La2TiN2Se2 (I4/mmm)

La2TiN2Se2 was derived from La2ZrN2Se2 (I4/mmm) by replacing Zr by Ti.

Structure relaxed by HSE06 in the program VASP. Also run on that structure: RPA@r2SCAN (VASP). Relaxed separately: r2SCAN (VASP).

Computing times, on virtual CPUs of a shared Intel Xeon server
Method | k-points | One run
HSE06 (VASP) | 4×4×4 | 7.8 min on 16 CPUs
r2SCAN (VASP) | 6×6×6 | 2.1 min on 2 CPUs
MGGAC (VASP) | 6×6×6 | 3.2 min on 1 CPU
HSE12 (VASP) | 3×3×3 | 3.1 min on 4 CPUs
RPA@r2SCAN (VASP) | n/a | 2.9 h on 16 CPUs
One run is the wall time to compute the 7-atom cell from scratch, at fixed geometry with those k-points, plus any analysis of its bands, orbitals and charges, which differs between methods. Semilocal runs correct the energies, forces and stresses of HSE06 (VASP) for a coarse k-mesh, and a single run's time leaves them out. The RPA's time for a cell covers about twenty starts of its program, on the primitive cell and several k-meshes, which count as one run.

The RPA's numerical error is about 5 meV per atom in a crystal with a clear gap and 15 in one without, or at times three times that, so it doesn't resolve smaller differences. The HSE06 k-mesh is coarse, which can put its gap about 0.05 eV off.

The crystal is tetragonal (I4/mmm). Its primitive cell in extended XYZ format, in Å:
7
Lattice="-4.1053 0 0 0 4.1053 0 2.0527 -2.0527 -7.727" pbc="T T T"
N 0 2.053 0
N -2.053 0 0
Se -2.053 2.053 -5.035
Se 0 0 -2.692
Ti 0 0 0
La -2.053 2.053 -1.717
La 0 0 -6.01

Method | Band gap (eV) | Formation energy (eV/atom) | Volume per atom (Å³) | Harmonic-mean hole mass (m_e)
HSE06 | 0.99 | −1.970 | 18.60 | n/a
r2SCAN | 0.58 | −2.061 | 18.86 | 0.31
RPA@r2SCAN | n/a | −1.878 | n/a | n/a

In HSE06 the gap is direct; the valence edge is mainly Se p and N p; the conduction edge is mainly Ti d. PBEsol in the program VASP disagrees on the band gap, giving 0.10 eV. The hybrid HSE12 in the program VASP disagrees on the band gap, giving 1.24 eV.

At 0 K, PBEsol in the program VASP finds it unstable, with imaginary vibration at the zone centre (down to 387i cm⁻¹).